Relaxed structures: Al2SbAs

In Al2SbAs, every Al atom was replaced by Ga or In. Each began in the structure of Al2SbAs, and the atoms and the lattice relaxed within its symmetry.

Al2SbAs (P-6m2), relaxed in r2SCAN (VASP):
{"group": "P-6m2", "cell": {"a": 3.849, "c": 19.385}, "sites": [["Al", "2g", 0, 0, 0.0912], ["Al", "2g", 0, 0, 0.2737], ["Al", "2g", 0, 0, 0.4248], ["As", "1f", "2/3", "1/3", 0.5], ["As", "2h", "1/3", "2/3", 0.3458], ["Sb", "1c", "1/3", "2/3", 0], ["Sb", "2i", "2/3", "1/3", 0.1787]]}

Al2SbAs (P-6m2), relaxed in PBEsol (GPAW):
{"group": "P-6m2", "cell": {"a": 3.819, "c": 19.464}, "sites": [["Al", "2g", 0, 0, 0.091], ["Al", "2g", 0, 0, 0.2732], ["Al", "2g", 0, 0, 0.4247], ["As", "1f", "2/3", "1/3", 0.5], ["As", "2h", "1/3", "2/3", 0.3456], ["Sb", "1c", "1/3", "2/3", 0], ["Sb", "2i", "2/3", "1/3", 0.1788]]}

Al2SbAs (P-6m2), relaxed in BEEF-vdW (VASP):
{"group": "P-6m2", "cell": {"a": 3.88, "c": 19.635}, "sites": [["Al", "2g", 0, 0, 0.0913], ["Al", "2g", 0, 0, 0.2742], ["Al", "2g", 0, 0, 0.425], ["As", "1f", "2/3", "1/3", 0.5], ["As", "2h", "1/3", "2/3", 0.3457], ["Sb", "1c", "1/3", "2/3", 0], ["Sb", "2i", "2/3", "1/3", 0.1788]]}

Ga2SbAs (P-6m2), relaxed in r2SCAN (VASP):
{"group": "P-6m2", "cell": {"a": 3.835, "c": 20.355}, "sites": [["As", "1f", "2/3", "1/3", 0.5], ["As", "2h", "1/3", "2/3", 0.3418], ["Ga", "2g", 0, 0, 0.0909], ["Ga", "2g", 0, 0, 0.2792], ["Ga", "2g", 0, 0, 0.4272], ["Sb", "1c", "1/3", "2/3", 0], ["Sb", "2i", "2/3", "1/3", 0.1756]]}

Ga2SbAs (P-6m2), relaxed in PBEsol (GPAW):
{"group": "P-6m2", "cell": {"a": 3.784, "c": 20.435}, "sites": [["As", "1f", "2/3", "1/3", 0.5], ["As", "2h", "1/3", "2/3", 0.3439], ["Ga", "2g", 0, 0, 0.0898], ["Ga", "2g", 0, 0, 0.2758], ["Ga", "2g", 0, 0, 0.4252], ["Sb", "1c", "1/3", "2/3", 0], ["Sb", "2i", "2/3", "1/3", 0.1776]]}

Ga2SbAs (P-6m2), relaxed in BEEF-vdW (VASP):
{"group": "P-6m2", "cell": {"a": 3.896, "c": 20.984}, "sites": [["As", "1f", "2/3", "1/3", 0.5], ["As", "2h", "1/3", "2/3", 0.341], ["Ga", "2g", 0, 0, 0.0898], ["Ga", "2g", 0, 0, 0.2803], ["Ga", "2g", 0, 0, 0.4279], ["Sb", "1c", "1/3", "2/3", 0], ["Sb", "2i", "2/3", "1/3", 0.1752]]}

In2SbAs (P-6m2), relaxed in r2SCAN (VASP):
{"group": "P-6m2", "cell": {"a": 4.099, "c": 21.367}, "sites": [["As", "1f", "2/3", "1/3", 0.5], ["As", "2h", "1/3", "2/3", 0.3422], ["In", "2g", 0, 0, 0.0893], ["In", "2g", 0, 0, 0.2694], ["In", "2g", 0, 0, 0.4235], ["Sb", "1c", "1/3", "2/3", 0], ["Sb", "2i", "2/3", "1/3", 0.1759]]}

In2SbAs (P-6m2), relaxed in PBEsol (GPAW):
{"group": "P-6m2", "cell": {"a": 4.032, "c": 21.397}, "sites": [["As", "1f", "2/3", "1/3", 0.5], ["As", "2h", "1/3", "2/3", 0.343], ["In", "2g", 0, 0, 0.0893], ["In", "2g", 0, 0, 0.2694], ["In", "2g", 0, 0, 0.4231], ["Sb", "1c", "1/3", "2/3", 0], ["Sb", "2i", "2/3", "1/3", 0.1768]]}

In2SbAs (P-6m2), relaxed in BEEF-vdW (VASP):
{"group": "P-6m2", "cell": {"a": 4.158, "c": 22.042}, "sites": [["As", "1f", "2/3", "1/3", 0.5], ["As", "2h", "1/3", "2/3", 0.3426], ["In", "2g", 0, 0, 0.0897], ["In", "2g", 0, 0, 0.271], ["In", "2g", 0, 0, 0.4239], ["Sb", "1c", "1/3", "2/3", 0], ["Sb", "2i", "2/3", "1/3", 0.1767]]}

Ga2SbAs (P-6m2), held on the lattice of Al2SbAs, relaxed in r2SCAN (VASP):
{"group": "P-6m2", "cell": {"a": 3.848, "c": 19.393}, "sites": [["As", "1f", "2/3", "1/3", 0.5], ["As", "2h", "1/3", "2/3", 0.343], ["Ga", "2g", 0, 0, 0.0912], ["Ga", "2g", 0, 0, 0.2742], ["Ga", "2g", 0, 0, 0.4253], ["Sb", "1c", "1/3", "2/3", 0], ["Sb", "2i", "2/3", "1/3", 0.1769]]}

Ga2SbAs (P-6m2), held on the lattice of Al2SbAs, relaxed in PBEsol (GPAW):
{"group": "P-6m2", "cell": {"a": 3.819, "c": 19.462}, "sites": [["As", "1f", "2/3", "1/3", 0.5], ["As", "2h", "1/3", "2/3", 0.3441], ["Ga", "2g", 0, 0, 0.0909], ["Ga", "2g", 0, 0, 0.2735], ["Ga", "2g", 0, 0, 0.4249], ["Sb", "1c", "1/3", "2/3", 0], ["Sb", "2i", "2/3", "1/3", 0.1781]]}

Ga2SbAs (P-6m2), held on the lattice of Al2SbAs, relaxed in BEEF-vdW (VASP):
{"group": "P-6m2", "cell": {"a": 3.88, "c": 19.627}, "sites": [["As", "1f", "2/3", "1/3", 0.5], ["As", "2h", "1/3", "2/3", 0.3434], ["Ga", "2g", 0, 0, 0.0913], ["Ga", "2g", 0, 0, 0.2744], ["Ga", "2g", 0, 0, 0.4254], ["Sb", "1c", "1/3", "2/3", 0], ["Sb", "2i", "2/3", "1/3", 0.1779]]}
